Relaxed structures: ZrTaN2

One point defect at a time was put into ZrTaN2: Ta-on-Zr antisite; Ta vacancy; C interstitial. The perfect cell has 36 atoms. Its lattice was held, and the atoms relaxed.

A neutral Ta-on-Zr antisite in ZrTaN2 (P-6m2), 36-atom cell, relaxed in PBEsol (VASP):
{"group": "R3m", "cell": {"a": 9.111, "c": 16.599}, "sites": [["N", "9b", 0.2162, 0.1081, 0.2467], ["N", "9b", 0.2164, 0.1082, 0.4197], ["N", "9b", 0.2216, 0.4433, 0.7539], ["N", "9b", 0.2218, 0.1109, 0.7544], ["N", "9b", 0.2219, 0.4438, 0.2457], ["N", "9b", 0.2221, 0.4442, 0.5797], ["Ta", "3a", 0, 0, 0.3332], ["Ta", "9b", 0.1108, 0.5554, 0.5004], ["Ta", "9b", 0.1109, 0.5554, 0.1671], ["Ta", "9b", 0.1111, 0.2222, 0.1659], ["Zr", "3a", 0, 0, 0.0004], ["Zr", "3a", 0, 0, 0.6664], ["Zr", "18c", 0.0006, 0.3312, 0.3333]]}

A neutral Ta vacancy in ZrTaN2 (P-6m2), 36-atom cell, relaxed in PBEsol (VASP):
{"group": "R3m", "cell": {"a": 9.111, "c": 16.599}, "sites": [["N", "9b", 0.0951, 0.5476, 0.529], ["N", "9b", 0.0967, 0.5484, 0.6914], ["N", "9b", 0.1089, 0.5544, 0.2004], ["N", "9b", 0.1102, 0.5551, 0.024], ["N", "9b", 0.1102, 0.2205, 0.1972], ["N", "9b", 0.1109, 0.2217, 0.6909], ["Ta", "3a", 0, 0, 0.2773], ["Ta", "3a", 0, 0, 0.6124], ["Ta", "18c", 0.006, 0.3344, 0.9445], ["Zr", "9b", 0.2172, 0.1086, 0.1049], ["Zr", "9b", 0.2172, 0.1086, 0.7827], ["Zr", "9b", 0.2182, 0.1091, 0.4458]]}

A neutral C interstitial in ZrTaN2 (P-6m2), 36-atom cell, relaxed in PBEsol (VASP):
37
Lattice="-4.5553 -2.63 5.5329 0 5.26 5.5329 -4.5553 2.63 -5.5329" pbc="T T T"
Ta -6.085 1.675 -2.738
Ta -3.047 1.709 -2.7
Ta -4.531 4.202 -2.649
N -7.609 0.772 -1.451
N -4.567 0.825 -1.403
N -1.508 0.888 -1.364
N -2.976 3.449 -1.372
N -6.071 3.455 -1.419
N -4.562 6.089 -1.443
Zr -7.461 2.49 -0.07
Zr -4.507 2.584 0.048
Zr -6.075 5.206 0.034
Zr -3.053 5.211 0.038
Zr -4.555 7.818 0.037
Zr -3.03 -0.022 0.06
Zr -1.468 2.587 0.081
N -7.554 0.757 1.5
N -4.556 0.823 1.487
N -1.51 0.788 1.508
N -6.034 3.438 1.463
N -3.052 3.474 1.511
N -4.553 6.088 1.49
Ta -4.557 -0.915 2.802
Ta -6.059 1.69 2.798
Ta -3.034 1.699 2.793
Ta -7.6 4.296 2.753
Ta -4.577 4.342 2.792
Ta -1.65 4.439 2.933
N -4.544 0.827 4.123
N -6.12 3.468 4.082
N -3.049 3.456 4.125
Zr -4.578 2.703 5.444
Zr -6.064 5.212 5.564
C -4.235 0.34 6.966
N -4.948 1.464 6.996
N -6.128 3.538 7.043
N -3.042 3.457 6.998
